Relaxed structures: Ru4NiCu3Al8

Biaxial strain was applied to Ru4NiCu3Al8 in the (010) plane. Positive strain is tensile. Indices refer to the conventional cell of the ordered crystal (Amm2). The atoms and the rest of the lattice relaxed, so that the only stress is the imposed one.

Ru4NiCu3Al8 (Amm2), relaxed in PBEsol (VASP):
{"group": "Amm2", "cell": {"a": 2.996, "b": 5.829, "c": 23.7}, "sites": [["Al", "4d", 0, 0.2407, 0.8724], ["Al", "4d", 0, 0.2438, 0.1278], ["Al", "4d", 0, 0.2495, 0.5002], ["Al", "4d", 0, 0.25, 0.2498], ["Cu", "2b", 0.5, 0, 0.0624], ["Cu", "2b", 0.5, 0, 0.4347], ["Cu", "2b", 0.5, 0, 0.5652], ["Ni", "2b", 0.5, 0, 0.1883], ["Ru", "2b", 0.5, 0, 0.3129], ["Ru", "2b", 0.5, 0, 0.685], ["Ru", "2b", 0.5, 0, 0.811], ["Ru", "2b", 0.5, 0, 0.94]]}

Ru4NiCu3Al8 (Amm2), -1% biaxial strain in the (010) plane, relaxed in r2SCAN (VASP):
{"group": "Amm2", "cell": {"a": 2.972, "b": 5.896, "c": 23.442}, "sites": [["Al", "4d", 0, 0.2406, 0.8725], ["Al", "4d", 0, 0.2449, 0.1274], ["Al", "4d", 0, 0.249, 0.0005], ["Al", "4d", 0, 0.25, 0.7498], ["Cu", "2b", 0.5, 0, 0.0631], ["Cu", "2b", 0.5, 0, 0.4354], ["Cu", "2b", 0.5, 0, 0.5642], ["Ni", "2b", 0.5, 0, 0.1876], ["Ru", "2b", 0.5, 0, 0.3129], ["Ru", "2b", 0.5, 0, 0.6847], ["Ru", "2b", 0.5, 0, 0.8111], ["Ru", "2b", 0.5, 0, 0.9404]]}

Ru4NiCu3Al8 (Amm2), -1% biaxial strain in the (010) plane, relaxed in PBEsol (VASP):
{"group": "Amm2", "cell": {"a": 2.966, "b": 5.883, "c": 23.463}, "sites": [["Al", "4d", 0, 0.2406, 0.8727], ["Al", "4d", 0, 0.2442, 0.1274], ["Al", "4d", 0, 0.2497, 0.2497], ["Al", "4d", 0, 0.25, 0.5004], ["Cu", "2b", 0.5, 0, 0.0627], ["Cu", "2b", 0.5, 0, 0.4352], ["Cu", "2b", 0.5, 0, 0.5646], ["Ni", "2b", 0.5, 0, 0.1879], ["Ru", "2b", 0.5, 0, 0.313], ["Ru", "2b", 0.5, 0, 0.6848], ["Ru", "2b", 0.5, 0, 0.811], ["Ru", "2b", 0.5, 0, 0.9403]]}

Ru4NiCu3Al8 (Amm2), -0.5% biaxial strain in the (010) plane, relaxed in r2SCAN (VASP):
{"group": "Amm2", "cell": {"a": 2.987, "b": 5.869, "c": 23.56}, "sites": [["Al", "4d", 0, 0.2406, 0.8724], ["Al", "4d", 0, 0.2447, 0.1276], ["Al", "4d", 0, 0.2493, 0.0004], ["Al", "4d", 0, 0.2498, 0.7499], ["Cu", "2b", 0.5, 0, 0.0629], ["Cu", "2b", 0.5, 0, 0.4352], ["Cu", "2b", 0.5, 0, 0.5645], ["Ni", "2b", 0.5, 0, 0.1878], ["Ru", "2b", 0.5, 0, 0.3129], ["Ru", "2b", 0.5, 0, 0.6848], ["Ru", "2b", 0.5, 0, 0.8111], ["Ru", "2b", 0.5, 0, 0.9402]]}

Ru4NiCu3Al8 (Amm2), -0.5% biaxial strain in the (010) plane, relaxed in PBEsol (VASP):
{"group": "Amm2", "cell": {"a": 2.981, "b": 5.855, "c": 23.582}, "sites": [["Al", "4d", 0, 0.2407, 0.8726], ["Al", "4d", 0, 0.244, 0.1276], ["Al", "4d", 0, 0.2497, 0.5003], ["Al", "4d", 0, 0.2499, 0.2498], ["Cu", "2b", 0.5, 0, 0.0625], ["Cu", "2b", 0.5, 0, 0.435], ["Cu", "2b", 0.5, 0, 0.5649], ["Ni", "2b", 0.5, 0, 0.1881], ["Ru", "2b", 0.5, 0, 0.313], ["Ru", "2b", 0.5, 0, 0.6849], ["Ru", "2b", 0.5, 0, 0.811], ["Ru", "2b", 0.5, 0, 0.9402]]}

Ru4NiCu3Al8 (Amm2), +0.5% biaxial strain in the (010) plane, relaxed in r2SCAN (VASP):
{"group": "Amm2", "cell": {"a": 3.017, "b": 5.82, "c": 23.797}, "sites": [["Al", "4d", 0, 0.2408, 0.8721], ["Al", "4d", 0, 0.2443, 0.1279], ["Al", "4d", 0, 0.2496, 0.0002], ["Al", "4d", 0, 0.2497, 0.75], ["Cu", "2b", 0.5, 0, 0.0626], ["Cu", "2b", 0.5, 0, 0.4349], ["Cu", "2b", 0.5, 0, 0.565], ["Ni", "2b", 0.5, 0, 0.1882], ["Ru", "2b", 0.5, 0, 0.3128], ["Ru", "2b", 0.5, 0, 0.6851], ["Ru", "2b", 0.5, 0, 0.811], ["Ru", "2b", 0.5, 0, 0.9399]]}

Ru4NiCu3Al8 (Amm2), +0.5% biaxial strain in the (010) plane, relaxed in PBEsol (VASP):
{"group": "Amm2", "cell": {"a": 3.011, "b": 5.804, "c": 23.819}, "sites": [["Al", "4d", 0, 0.2408, 0.8723], ["Al", "4d", 0, 0.2436, 0.128], ["Al", "4d", 0, 0.2492, 0.5], ["Al", "4d", 0, 0.25, 0.7499], ["Cu", "2b", 0.5, 0, 0.0622], ["Cu", "2b", 0.5, 0, 0.4345], ["Cu", "2b", 0.5, 0, 0.5655], ["Ni", "2b", 0.5, 0, 0.1886], ["Ru", "2b", 0.5, 0, 0.3129], ["Ru", "2b", 0.5, 0, 0.6851], ["Ru", "2b", 0.5, 0, 0.8109], ["Ru", "2b", 0.5, 0, 0.9399]]}

Ru4NiCu3Al8 (Amm2), +1% biaxial strain in the (010) plane, relaxed in r2SCAN (VASP):
{"group": "Amm2", "cell": {"a": 3.032, "b": 5.797, "c": 23.915}, "sites": [["Al", "4d", 0, 0.2409, 0.872], ["Al", "4d", 0, 0.2442, 0.1281], ["Al", "4d", 0, 0.2496, 0.75], ["Al", "4d", 0, 0.2497, 0], ["Cu", "2b", 0.5, 0, 0.0625], ["Cu", "2b", 0.5, 0, 0.4347], ["Cu", "2b", 0.5, 0, 0.5652], ["Ni", "2b", 0.5, 0, 0.1884], ["Ru", "2b", 0.5, 0, 0.3128], ["Ru", "2b", 0.5, 0, 0.6852], ["Ru", "2b", 0.5, 0, 0.811], ["Ru", "2b", 0.5, 0, 0.9398]]}

Ru4NiCu3Al8 (Amm2), +1% biaxial strain in the (010) plane, relaxed in PBEsol (VASP):
{"group": "Amm2", "cell": {"a": 3.026, "b": 5.78, "c": 23.937}, "sites": [["Al", "4d", 0, 0.2409, 0.8722], ["Al", "4d", 0, 0.2434, 0.1282], ["Al", "4d", 0, 0.249, 0.4999], ["Al", "4d", 0, 0.2499, 0.7499], ["Cu", "2b", 0.5, 0, 0.062], ["Cu", "2b", 0.5, 0, 0.4343], ["Cu", "2b", 0.5, 0, 0.5657], ["Ni", "2b", 0.5, 0, 0.1888], ["Ru", "2b", 0.5, 0, 0.3129], ["Ru", "2b", 0.5, 0, 0.6853], ["Ru", "2b", 0.5, 0, 0.8109], ["Ru", "2b", 0.5, 0, 0.9397]]}

Ru4NiCu3Al8 (Amm2), +1% biaxial strain in the (010) plane, other dimensions held, relaxed in r2SCAN (VASP):
{"group": "Amm2", "cell": {"a": 3.032, "b": 5.844, "c": 23.915}, "sites": [["Al", "4d", 0, 0.2404, 0.8719], ["Al", "4d", 0, 0.2445, 0.1282], ["Al", "4d", 0, 0.2492, 0], ["Al", "4d", 0, 0.2494, 0.7501], ["Cu", "2b", 0.5, 0, 0.0626], ["Cu", "2b", 0.5, 0, 0.4347], ["Cu", "2b", 0.5, 0, 0.5651], ["Ni", "2b", 0.5, 0, 0.1884], ["Ru", "2b", 0.5, 0, 0.3128], ["Ru", "2b", 0.5, 0, 0.6852], ["Ru", "2b", 0.5, 0, 0.811], ["Ru", "2b", 0.5, 0, 0.9398]]}

Ru4NiCu3Al8 (Amm2), +1% biaxial strain in the (010) plane, other dimensions held, relaxed in PBEsol (VASP):
{"group": "Amm2", "cell": {"a": 3.026, "b": 5.829, "c": 23.937}, "sites": [["Al", "4d", 0, 0.2404, 0.8721], ["Al", "4d", 0, 0.2437, 0.1283], ["Al", "4d", 0, 0.2496, 0.4998], ["Al", "4d", 0, 0.2498, 0.7501], ["Cu", "2b", 0.5, 0, 0.0621], ["Cu", "2b", 0.5, 0, 0.4342], ["Cu", "2b", 0.5, 0, 0.5656], ["Ni", "2b", 0.5, 0, 0.1888], ["Ru", "2b", 0.5, 0, 0.3129], ["Ru", "2b", 0.5, 0, 0.6853], ["Ru", "2b", 0.5, 0, 0.8109], ["Ru", "2b", 0.5, 0, 0.9397]]}
